Relaxed structures: PdNi2Ge2

In PdNi2Ge2, one Pd atom in 6 (12-fold site) was replaced by In or Au. All runs used one cell of 30 atoms, in which the atoms and the lattice relaxed.

PdNi2Ge2 (P1), relaxed in r2SCAN:
30
Lattice="5.3021 -3.6676 -0.0085 -0.6132 3.6678 6.8842 -5.3007 -7.3334 0.0074" pbc="T T T"
Ge -1.272 -9.168 0.938
Ge -1.273 -5.501 0.938
Ge -1.273 -1.834 0.939
Pd -3.89 -5.5 1.335
Pd 1.412 -5.5 1.327
Pd 1.411 -1.833 1.328
Ni 3.336 -3.668 2.246
Ni -1.965 -7.335 2.254
Ni -1.965 -3.668 2.254
Ge 0.989 -7.334 2.938
Ge 0.989 -3.667 2.938
Ge 0.989 0 2.939
Ni -0.52 -5.5 3.37
Ni -0.52 -1.833 3.37
Ni 4.781 -1.833 3.362
Ni -3.142 -5.5 4.019
Ni -3.142 -1.833 4.019
Ni 2.159 -1.833 4.011
Ge -1.551 -7.332 4.609
Ge -1.552 -3.665 4.609
Ge -1.552 0.002 4.609
Ge 0.44 -5.501 5.613
Ge 0.44 -1.834 5.613
Ge 0.439 1.833 5.614
Pd -3.211 -3.665 6.396
Pd 2.091 -3.666 6.388
Pd 2.09 0.001 6.388
Ni -0.596 -7.334 6.831
Ni -0.597 -3.667 6.831
Ni -0.597 0 6.832

PdNi2Ge2 (P1), relaxed in PBEsol:
30
Lattice="5.2691 -3.674 -0.0219 -0.6267 3.6743 6.8127 -5.2668 -7.3448 0.0199" pbc="T T T"
Ge -1.268 -9.182 0.904
Ge -1.269 -5.509 0.905
Ge -1.27 -1.836 0.905
Pd -3.849 -5.508 1.338
Pd 1.42 -5.509 1.316
Pd 1.419 -1.836 1.317
Ni -1.956 -7.346 2.22
Ni -1.956 -3.673 2.221
Ni 3.312 -3.674 2.2
Ge 0.965 -7.345 2.904
Ge 0.964 -3.672 2.905
Ge 0.963 0.001 2.906
Ni -0.536 -5.508 3.324
Ni -0.537 -1.835 3.325
Ni 4.731 -1.837 3.304
Ni -3.125 -5.508 3.988
Ni -3.125 -1.835 3.989
Ni 2.143 -1.837 3.968
Ge -1.546 -7.344 4.566
Ge -1.547 -3.671 4.566
Ge -1.547 0.002 4.567
Ge 0.418 -5.509 5.558
Ge 0.417 -1.836 5.558
Ge 0.417 1.837 5.559
Pd -3.214 -3.67 6.324
Pd 2.054 -3.671 6.302
Pd 2.054 0.002 6.303
Ni -5.873 -3.671 6.822
Ni -0.604 -3.672 6.801
Ni -0.605 0.001 6.801

PdNi2Ge2 (P1), relaxed in HSE06:
30
Lattice="5.347 -3.64 -0.0018 -0.609 3.6411 6.8221 -5.3476 -7.281 0.0005" pbc="T T T"
Ge -1.307 -9.102 0.905
Ge -1.307 -5.461 0.905
Ge -1.307 -1.821 0.906
Pd -3.914 -5.459 1.323
Pd 1.433 -5.459 1.322
Pd 1.433 -1.819 1.322
Ni -1.975 -7.282 2.22
Ni -1.975 -3.642 2.221
Ni 3.372 -3.641 2.219
Ge 1.015 -7.279 2.934
Ge 1.016 -3.639 2.934
Ge 1.016 0.001 2.935
Ni -0.505 -5.461 3.33
Ni -0.505 -1.82 3.33
Ni 4.842 -1.82 3.329
Ni -3.161 -5.461 4.009
Ni -3.161 -1.821 4.009
Ni 2.186 -1.82 4.008
Ge -1.545 -7.28 4.559
Ge -1.545 -3.639 4.559
Ge -1.545 0.001 4.559
Ge 0.435 -5.46 5.569
Ge 0.435 -1.82 5.569
Ge 0.435 1.821 5.57
Pd -3.236 -3.639 6.299
Pd 2.111 -3.639 6.298
Pd 2.111 0.001 6.299
Ni -0.613 -7.28 6.794
Ni -0.613 -3.639 6.794
Ni -0.613 0.001 6.795

In substituting for Pd (12-fold site) in PdNi2Ge2 (P1), 1 in 6, relaxed in r2SCAN:
30
Lattice="5.2898 -3.7039 0.0114 -0.593 3.6938 6.9751 -5.2879 -7.4053 0.0039" pbc="T T T"
Ni 5.197 -3.657 0.011
Ge -1.225 -5.539 0.953
Ge -1.143 -2.024 1.045
Ge -1.195 -9.111 1.096
Pd 1.408 -5.57 1.345
Pd -3.898 -5.55 1.36
Pd 1.431 -1.861 1.351
Ni 3.519 -3.731 2.186
Ni -2.032 -7.315 2.313
Ni -2.006 -3.768 2.326
Ge 0.984 -7.404 2.988
Ge 1.102 -3.722 3.006
Ge 0.927 0.005 2.969
Ni -0.471 -5.523 3.427
Ni -0.5 -1.915 3.404
Ni 4.755 -1.827 3.445
Ni 2.166 -1.835 4.048
Ni -3.186 -5.551 4.103
Ni -3.116 -1.88 4.072
Ge -1.503 -7.348 4.615
Ge -1.574 -0.02 4.618
Ge -1.577 -3.74 4.676
Ge 0.397 -2.011 5.624
Ge 0.473 -5.578 5.719
Ge 0.334 2.008 5.682
Pd -3.182 -3.692 6.524
Pd 2.136 -3.736 6.519
In 2.035 -0.014 6.563
Ni -0.525 -0.036 6.778
Ni -0.563 -3.742 6.895

In substituting for Pd (12-fold site) in PdNi2Ge2 (P1), 1 in 6, relaxed in PBEsol:
30
Lattice="5.2524 -3.7089 -0.0029 -0.6067 3.6998 6.9011 -5.256 -7.4229 0.0199" pbc="T T T"
Ni 5.172 -3.67 0.037
Ge -1.227 -5.545 0.922
Ge -1.142 -2.013 1.014
Ge -1.197 -9.153 1.056
Pd 1.425 -5.571 1.341
Pd 1.436 -1.867 1.344
Pd -3.851 -5.57 1.363
Ni 3.452 -3.736 2.152
Ni -2.002 -7.342 2.268
Ni -1.996 -3.765 2.288
Ge 0.949 -7.418 2.937
Ge 0.921 0.001 2.939
Ge 1.061 -3.725 2.98
Ni -0.494 -5.528 3.379
Ni -0.524 -1.908 3.363
Ni 4.704 -1.841 3.38
Ni -3.104 -1.89 4.04
Ni 2.145 -1.835 4.018
Ni -3.17 -5.561 4.069
Ge -1.49 -7.36 4.562
Ge -1.576 -3.752 4.635
Ge -1.566 -0.021 4.581
Ge 0.356 -2.021 5.576
Ge 0.307 2.008 5.623
Ge 0.448 -5.583 5.667
Pd -3.192 -3.718 6.448
Pd 2.089 -3.73 6.429
In 1.998 -0.019 6.447
Ni -0.541 -0.043 6.754
Ni -0.576 -3.74 6.888

In substituting for Pd (12-fold site) in PdNi2Ge2 (P1), 1 in 6, relaxed in HSE06:
30
Lattice="5.3279 -3.6902 0.0144 -0.5904 3.684 6.9028 -5.3255 -7.3771 -0.0059" pbc="T T T"
Ni 5.201 -3.643 0.023
Ge -1.254 -5.519 0.9
Ge -1.155 -1.998 1.019
Ge -1.209 -9.091 1.073
Pd -3.926 -5.535 1.342
Pd 1.44 -5.542 1.331
Pd 1.438 -1.847 1.337
Ni 3.505 -3.717 2.154
Ni -2.013 -7.289 2.257
Ni -1.993 -3.752 2.263
Ge 1.019 -7.375 2.96
Ge 1.1 -3.703 2.994
Ge 0.976 0.002 2.963
Ni -0.449 -5.5 3.391
Ni -0.487 -1.89 3.363
Ni 4.816 -1.838 3.408
Ni 2.194 -1.835 4.048
Ni -3.201 -5.531 4.091
Ni -3.134 -1.87 4.052
Ge -1.482 -7.323 4.54
Ge -1.567 -3.724 4.609
Ge -1.553 -0.024 4.563
Ge 0.378 -2.008 5.578
Ge 0.313 2.018 5.633
Ge 0.463 -5.549 5.666
Pd -3.203 -3.676 6.408
Pd 2.15 -3.719 6.403
In 2.038 0.002 6.456
Ni -0.542 -0.033 6.743
Ni -0.585 -3.714 6.865

Au substituting for Pd (12-fold site) in PdNi2Ge2 (P1), 1 in 6, relaxed in r2SCAN:
30
Lattice="5.2922 -3.6854 -0.0051 -0.6075 3.6852 6.923 -5.2915 -7.3699 0.005" pbc="T T T"
Ge -1.252 -5.518 0.946
Ge -1.238 -9.152 0.999
Ge -1.219 -1.912 0.982
Pd -3.888 -5.518 1.347
Pd 1.407 -5.532 1.335
Pd 1.415 -1.849 1.343
Ni 3.402 -3.697 2.215
Ni -1.991 -7.335 2.278
Ni -1.981 -3.706 2.283
Ge 0.956 0 2.936
Ge 0.985 -7.364 2.951
Ge 1.031 -3.693 2.97
Ni -0.509 -5.51 3.393
Ni -0.518 -1.868 3.39
Ni 4.766 -1.833 3.393
Ni -3.159 -5.524 4.042
Ni -3.135 -1.85 4.043
Ni 2.157 -1.842 4.018
Ge -1.511 -7.346 4.606
Ge -1.57 -3.701 4.64
Ge -1.561 -0.008 4.612
Ge 0.416 -1.908 5.617
Ge 0.395 1.915 5.64
Ge 0.445 -5.532 5.655
Pd 2.105 -3.696 6.437
Au 2.065 -0.001 6.414
Pd -3.205 -3.67 6.456
Ni -0.57 -0.008 6.811
Ni -0.624 -7.355 6.915
Ni -0.587 -3.695 6.859

Au substituting for Pd (12-fold site) in PdNi2Ge2 (P1), 1 in 6, relaxed in PBEsol:
30
Lattice="5.2593 -3.6918 -0.0189 -0.6228 3.6902 6.8509 -5.2579 -7.3816 0.0206" pbc="T T T"
Ni 5.25 -3.678 0.011
Ge -1.249 -5.528 0.914
Ge -1.237 -9.174 0.966
Ge -1.218 -1.909 0.951
Pd 1.419 -5.54 1.326
Pd 1.42 -1.852 1.332
Pd -3.844 -5.529 1.351
Ni -1.978 -7.352 2.244
Ni -1.968 -3.711 2.249
Ni 3.363 -3.702 2.175
Ge 0.961 -7.377 2.915
Ge 0.999 -3.697 2.937
Ge 0.936 -0.001 2.905
Ni -0.526 -5.52 3.348
Ni -0.538 -1.867 3.346
Ni 4.717 -1.84 3.332
Ni -3.143 -5.533 4.015
Ni -3.119 -1.854 4.013
Ni 2.139 -1.843 3.98
Ge -1.507 -7.358 4.563
Ge -1.566 -3.708 4.597
Ge -1.555 -0.006 4.573
Ge 0.423 -5.541 5.601
Ge 0.389 -1.914 5.566
Ge 0.37 1.915 5.586
Pd 2.066 -3.7 6.35
Au 2.029 -0.002 6.325
Pd -3.209 -3.682 6.382
Ni -0.596 -3.699 6.834
Ni -0.582 -0.013 6.787

Au substituting for Pd (12-fold site) in PdNi2Ge2 (P1), 1 in 6, relaxed in HSE06:
30
Lattice="5.3442 -3.6559 0.0007 -0.6031 3.6598 6.8611 -5.345 -7.3131 -0.0064" pbc="T T T"
Ni 5.307 -3.637 0.009
Ge -1.29 -5.474 0.901
Ge -1.272 -9.086 0.968
Ge -1.248 -1.889 0.952
Pd -3.921 -5.478 1.329
Pd 1.432 -5.485 1.325
Pd 1.43 -1.832 1.336
Ni -1.995 -7.277 2.234
Ni -1.987 -3.678 2.239
Ni 3.426 -3.668 2.191
Ge 1.019 -7.306 2.938
Ge 0.995 0 2.935
Ge 1.056 -3.661 2.967
Ni -0.505 -1.851 3.348
Ni -0.49 -5.465 3.351
Ni 4.836 -1.822 3.356
Ni -3.186 -5.483 4.035
Ni -3.153 -1.838 4.03
Ni 2.188 -1.824 4.024
Ge -1.503 -7.287 4.547
Ge -1.56 -3.676 4.585
Ge -1.548 -0.008 4.563
Ge 0.444 -5.483 5.606
Ge 0.405 -1.891 5.573
Ge 0.383 1.91 5.596
Pd 2.13 -3.66 6.338
Au 2.087 0.008 6.327
Pd -3.23 -3.643 6.35
Ni -0.605 -3.659 6.825
Ni -0.587 -0.005 6.778
